Relaxed structures: FeCo6Ga3

Films of FeCo6Ga3 with (010) faces were cut to different thicknesses. Each has the bulk's composition, and bare surfaces. Indices refer to the conventional cell of the ordered crystal (P21/m). The in-plane lattice was held at the bulk's, and all atoms relaxed.

The (010) surface of FeCo6Ga3 (P21/m), 4.0 Å film, spin-polarized, relaxed in r2SCAN:
20
Lattice="8.5762 -0.0132 0 -1.9516 6.6918 0 0 0 14.9923" pbc="T T F"
Ga 6.044 2.197 6.207
Ga 2.344 3.723 6.228
Ga -1.446 5.159 6.228
Fe 3.284 6.356 6.472
Co 7.591 0.36 6.59
Co 1.36 0.988 6.574
Co 3.678 1.633 6.632
Co 4.756 4.278 6.621
Co 0.928 5.747 6.59
Co -0.078 3.037 6.745
Co 6.702 3.641 8.247
Co 5.696 0.932 8.402
Co 1.868 2.4 8.371
Co 2.946 5.046 8.36
Co 5.264 5.691 8.419
Co -0.967 6.319 8.403
Fe 3.341 0.323 8.521
Ga 8.07 1.519 8.764
Ga 4.28 2.956 8.764
Ga 0.58 4.482 8.785

The (010) surface of FeCo6Ga3 (P21/m), 4.0 Å film, spin-polarized, relaxed in PBEsol:
20
Lattice="8.4706 -0.0009 0 -1.918 6.6486 0 0 0 14.9923" pbc="T T F"
Ga 5.997 2.226 6.161
Ga 2.281 3.673 6.247
Ga -1.469 5.114 6.205
Fe 3.249 6.309 6.477
Co 7.523 0.432 6.624
Co 4.668 4.217 6.633
Co 1.364 1.027 6.669
Co 3.686 1.632 6.655
Co 0.906 5.708 6.652
Co -0.124 3.027 6.778
Co 6.676 3.621 8.214
Co 5.647 0.94 8.34
Co 2.866 5.015 8.337
Co 5.189 5.621 8.323
Co 1.884 2.431 8.36
Co -0.971 6.215 8.369
Fe 3.303 0.339 8.515
Ga 4.271 2.975 8.746
Ga 8.022 1.534 8.787
Ga 0.556 4.422 8.831

The (010) surface of FeCo6Ga3 (P21/m), 6.0 Å film, spin-polarized, relaxed in r2SCAN:
30
Lattice="8.5762 -0.0132 0 -1.9516 6.6918 0 0 0 16.9847" pbc="T T F"
Ga 6.117 2.223 6.323
Ga 2.333 3.689 6.262
Ga -1.446 5.114 6.306
Co 3.741 1.63 6.519
Co 4.74 4.348 6.491
Co 0.919 5.759 6.509
Fe 3.296 6.313 6.529
Co 7.615 0.298 6.569
Co 1.416 1.026 6.589
Co -0.08 3.027 6.551
Fe 3.336 0.334 8.492
Co 5.697 0.894 8.492
Ga 8.077 1.621 8.492
Co 1.922 2.337 8.492
Ga 4.321 2.984 8.492
Co 6.722 3.685 8.492
Ga 0.524 4.433 8.492
Co 2.894 5.037 8.492
Co 5.259 5.612 8.492
Co -0.989 6.377 8.492
Co 7.615 0.298 10.416
Co 1.416 1.026 10.395
Co -0.08 3.027 10.434
Co 3.741 1.63 10.465
Co 4.74 4.348 10.494
Co 0.919 5.759 10.476
Fe 3.296 6.313 10.455
Ga 6.117 2.223 10.662
Ga 2.333 3.689 10.723
Ga -1.446 5.114 10.679

The (010) surface of FeCo6Ga3 (P21/m), 6.0 Å film, spin-polarized, relaxed in PBEsol:
30
Lattice="8.4706 -0.0009 0 -1.918 6.6486 0 0 0 16.9847" pbc="T T F"
Ga 2.323 3.667 6.22
Ga 6.083 2.258 6.284
Ga -1.444 5.038 6.311
Fe 3.262 6.292 6.538
Co 7.52 0.32 6.63
Co 1.407 1.011 6.626
Co 3.717 1.634 6.587
Co -0.014 3.005 6.57
Co 4.675 4.312 6.582
Co 0.915 5.697 6.584
Fe 3.304 0.328 8.492
Co 5.634 0.92 8.492
Ga -0.477 1.69 8.492
Co 1.903 2.355 8.492
Ga 4.265 2.974 8.492
Co 6.576 3.699 8.492
Ga 0.461 4.346 8.492
Co 2.829 4.997 8.492
Co 5.171 5.602 8.492
Co -0.989 6.319 8.492
Co 7.52 0.32 10.355
Co 1.407 1.011 10.359
Co 3.717 1.634 10.398
Co -0.014 3.005 10.414
Co 4.675 4.312 10.403
Co 0.915 5.697 10.4
Fe 3.262 6.292 10.447
Ga 6.083 2.258 10.701
Ga -1.444 5.038 10.673
Ga 2.323 3.667 10.765

The (010) surface of FeCo6Ga3 (P21/m), 8.0 Å film, spin-polarized, relaxed in r2SCAN:
40
Lattice="8.5762 -0.0132 0 -1.9516 6.6918 0 0 0 18.977" pbc="T T F"
Ga 6.082 2.242 6.294
Ga 2.32 3.676 6.256
Ga -1.468 5.129 6.315
Co 3.717 1.624 6.502
Co -0.089 3.02 6.531
Co 4.71 4.364 6.499
Co 0.908 5.73 6.524
Fe 3.274 6.319 6.492
Co 7.608 0.346 6.559
Co 1.398 1.017 6.57
Co 6.668 3.689 8.396
Co 5.228 5.634 8.434
Fe 3.331 0.337 8.474
Co 5.694 0.901 8.462
Ga 8.08 1.663 8.526
Co 1.891 2.314 8.485
Ga 4.282 2.983 8.474
Ga 0.478 4.393 8.523
Co 2.868 5.056 8.471
Co -0.994 6.41 8.5
Co 7.619 0.269 10.477
Co 1.397 1.045 10.543
Co 3.756 1.623 10.506
Ga 6.147 2.285 10.454
Ga 2.342 3.695 10.503
Co 4.733 4.365 10.492
Ga -1.456 5.016 10.451
Co 0.931 5.777 10.515
Fe 3.294 6.342 10.503
Co -0.043 2.989 10.581
Co 6.714 3.658 12.446
Co 5.227 5.661 12.407
Co -0.983 6.333 12.418
Fe 3.351 0.36 12.485
Co 5.717 0.949 12.453
Co 1.914 2.315 12.478
Co 2.908 5.054 12.475
Ga 8.092 1.55 12.662
Ga 4.305 3.002 12.721
Ga 0.543 4.436 12.683

The (010) surface of FeCo6Ga3 (P21/m), 8.0 Å film, spin-polarized, relaxed in PBEsol:
40
Lattice="8.4706 -0.0009 0 -1.918 6.6486 0 0 0 18.977" pbc="T T F"
Ga 2.304 3.651 6.237
Ga 6.075 2.261 6.263
Ga -1.439 5.048 6.331
Fe 3.261 6.306 6.5
Co 7.524 0.342 6.625
Co 1.397 1.011 6.584
Co 3.718 1.641 6.601
Co -0.034 2.995 6.596
Co 4.671 4.305 6.598
Co 0.921 5.697 6.607
Fe 3.292 0.342 8.503
Co 5.629 0.931 8.465
Ga -0.462 1.662 8.539
Co 1.883 2.313 8.481
Ga 4.23 2.978 8.517
Co 6.561 3.664 8.46
Ga 0.455 4.346 8.518
Co 2.821 5.026 8.457
Co 5.147 5.63 8.453
Co -0.972 6.347 8.492
Ga 7.015 4.986 10.438
Co 7.525 0.3 10.485
Co 1.406 1.018 10.524
Co 3.732 1.622 10.52
Ga 6.097 2.301 10.459
Co -0.008 2.984 10.517
Ga 2.322 3.67 10.46
Co 4.67 4.335 10.496
Co 0.923 5.716 10.512
Fe 3.261 6.305 10.474
Co 5.631 0.951 12.37
Co 1.881 2.343 12.379
Co 6.586 3.653 12.381
Co 2.834 5.007 12.376
Co 5.155 5.637 12.393
Co -0.971 6.305 12.352
Fe 3.291 0.341 12.477
Ga 7.991 1.6 12.646
Ga 4.248 2.996 12.74
Ga 0.478 4.387 12.714
